Relaxed structures: In2AlAsSb2

A uniaxial stress strained In2AlAsSb2 along [001]. Positive strain is tensile. Indices refer to the conventional cell of the ordered crystal (F222). The atoms and the rest of the lattice relaxed, so that the only stress is the imposed one.

In2AlAsSb2 (F222), unstable to distortion according to a learned potential, relaxed in r2SCAN (VASP):
{"group": "F222", "cell": {"a": 3.125, "b": 7.884, "c": 24.009}, "sites": [["Al", "4d", 0.25, 0.25, 0.75], ["As", "4b", 0, 0, 0.5], ["In", "8h", 0.25, 0.25, 0.0786], ["Sb", "8g", 0, 0, 0.1737]]}

In2AlAsSb2 (F222), +1% uniaxial strain along [001], relaxed in r2SCAN (VASP):
{"group": "F222", "cell": {"a": 3.114, "b": 7.873, "c": 24.253}, "sites": [["Al", "4d", 0.25, 0.25, 0.75], ["As", "4b", 0, 0, 0.5], ["In", "8h", 0.25, 0.25, 0.0785], ["Sb", "8g", 0, 0, 0.1741]]}

In2AlAsSb2 (F222), +1% uniaxial strain along [001], relaxed in PBEsol (VASP):
{"group": "F222", "cell": {"a": 3.076, "b": 7.819, "c": 24.057}, "sites": [["Al", "4d", 0.25, 0.25, 0.75], ["As", "4b", 0, 0, 0.5], ["In", "8h", 0.25, 0.25, 0.0786], ["Sb", "8g", 0, 0, 0.1733]]}

In2AlAsSb2 (F222), +2% uniaxial strain along [001], relaxed in r2SCAN (VASP):
{"group": "F222", "cell": {"a": 3.104, "b": 7.863, "c": 24.493}, "sites": [["Al", "4d", 0.25, 0.25, 0.75], ["As", "4b", 0, 0, 0.5], ["In", "8h", 0.25, 0.25, 0.0783], ["Sb", "8g", 0, 0, 0.1746]]}

In2AlAsSb2 (F222), +2% uniaxial strain along [001], relaxed in PBEsol (VASP):
{"group": "F222", "cell": {"a": 3.069, "b": 7.8, "c": 24.295}, "sites": [["Al", "4d", 0.25, 0.25, 0.75], ["As", "4b", 0, 0, 0.5], ["In", "8h", 0.25, 0.25, 0.0785], ["Sb", "8g", 0, 0, 0.1736]]}

In2AlAsSb2 (F222), +3% uniaxial strain along [001], relaxed in r2SCAN (VASP):
{"group": "F222", "cell": {"a": 3.094, "b": 7.856, "c": 24.733}, "sites": [["Al", "4d", 0.25, 0.25, 0.75], ["As", "4b", 0, 0, 0.5], ["In", "8h", 0.25, 0.25, 0.078], ["Sb", "8g", 0, 0, 0.175]]}

In2AlAsSb2 (F222), +3% uniaxial strain along [001], relaxed in PBEsol (VASP):
{"group": "F222", "cell": {"a": 3.062, "b": 7.783, "c": 24.533}, "sites": [["Al", "4d", 0.25, 0.25, 0.75], ["As", "4b", 0, 0, 0.5], ["In", "8h", 0.25, 0.25, 0.0784], ["Sb", "8g", 0, 0, 0.174]]}

In2AlAsSb2 (F222), +3% uniaxial strain along [001], other dimensions held, relaxed in r2SCAN (VASP):
{"group": "F222", "cell": {"a": 3.124, "b": 7.884, "c": 24.733}, "sites": [["Al", "4d", 0.25, 0.25, 0.75], ["As", "4b", 0, 0, 0.5], ["In", "8h", 0.25, 0.25, 0.0781], ["Sb", "8g", 0, 0, 0.1751]]}

In2AlAsSb2 (F222), +3% uniaxial strain along [001], other dimensions held, relaxed in PBEsol (VASP):
{"group": "F222", "cell": {"a": 3.083, "b": 7.84, "c": 24.533}, "sites": [["Al", "4d", 0.25, 0.25, 0.75], ["As", "4b", 0, 0, 0.5], ["In", "8h", 0.25, 0.25, 0.0783], ["Sb", "8g", 0, 0, 0.1741]]}
